Relaxed structures: In7P3As3Sb

In In7P3As3Sb, every In atom was replaced by Al or Ga. Each began in the structure of In7P3As3Sb, and the atoms and the lattice relaxed within its symmetry.

Al7P3As3Sb (Imm2), relaxed in PBEsol (VASP):
{"group": "Imm2", "cell": {"a": 4.004, "b": 4.005, "c": 39.533}, "sites": [["Al", "2a", 0, 0, 0.0329], ["Al", "2a", 0, 0, 0.1837], ["Al", "2a", 0, 0, 0.3225], ["Al", "2a", 0, 0, 0.4611], ["Al", "2a", 0, 0, 0.5997], ["Al", "2a", 0, 0, 0.7557], ["Al", "2a", 0, 0, 0.8943], ["As", "2b", 0, 0.5, 0.7198], ["As", "2b", 0, 0.5, 0.8584], ["As", "2b", 0, 0.5, 0.997], ["P", "2b", 0, 0.5, 0.2891], ["P", "2b", 0, 0.5, 0.4277], ["P", "2b", 0, 0.5, 0.5663], ["Sb", "2b", 0, 0.5, 0.1418]]}

Ga7P3As3Sb (Imm2), relaxed in PBEsol (VASP):
{"group": "Imm2", "cell": {"a": 3.983, "b": 3.984, "c": 39.331}, "sites": [["As", "2b", 0, 0.5, 0.7192], ["As", "2b", 0, 0.5, 0.8583], ["As", "2b", 0, 0.5, 0.9973], ["Ga", "2a", 0, 0, 0.0333], ["Ga", "2a", 0, 0, 0.1832], ["Ga", "2a", 0, 0, 0.3223], ["Ga", "2a", 0, 0, 0.4613], ["Ga", "2a", 0, 0, 0.6002], ["Ga", "2a", 0, 0, 0.7553], ["Ga", "2a", 0, 0, 0.8943], ["P", "2b", 0, 0.5, 0.2888], ["P", "2b", 0, 0.5, 0.4278], ["P", "2b", 0, 0.5, 0.5668], ["Sb", "2b", 0, 0.5, 0.1418]]}

Ga7P3As3Sb (Imm2), held on the lattice of In7P3As3Sb, relaxed in r2SCAN (VASP):
{"group": "Imm2", "cell": {"a": 4.306, "b": 4.307, "c": 42.516}, "sites": [["As", "2b", 0, 0.5, 0.719], ["As", "2b", 0, 0.5, 0.8583], ["As", "2b", 0, 0.5, 0.9974], ["Ga", "2a", 0, 0, 0.0332], ["Ga", "2a", 0, 0, 0.1828], ["Ga", "2a", 0, 0, 0.3225], ["Ga", "2a", 0, 0, 0.4615], ["Ga", "2a", 0, 0, 0.6008], ["Ga", "2a", 0, 0, 0.7551], ["Ga", "2a", 0, 0, 0.8941], ["P", "2b", 0, 0.5, 0.2887], ["P", "2b", 0, 0.5, 0.4278], ["P", "2b", 0, 0.5, 0.567], ["Sb", "2b", 0, 0.5, 0.1418]]}

Ga7P3As3Sb (Imm2), held on the lattice of In7P3As3Sb, relaxed in PBEsol (VASP):
{"group": "Imm2", "cell": {"a": 4.291, "b": 4.291, "c": 42.325}, "sites": [["As", "2b", 0, 0.5, 0.0027], ["As", "2b", 0, 0.5, 0.1417], ["As", "2b", 0, 0.5, 0.281], ["Ga", "2a", 0, 0, 0.0386], ["Ga", "2a", 0, 0, 0.1775], ["Ga", "2a", 0, 0, 0.3171], ["Ga", "2a", 0, 0, 0.4668], ["Ga", "2a", 0, 0, 0.6058], ["Ga", "2a", 0, 0, 0.7448], ["Ga", "2a", 0, 0, 0.8993], ["P", "2b", 0, 0.5, 0.433], ["P", "2b", 0, 0.5, 0.5722], ["P", "2b", 0, 0.5, 0.7112], ["Sb", "2b", 0, 0.5, 0.8582]]}
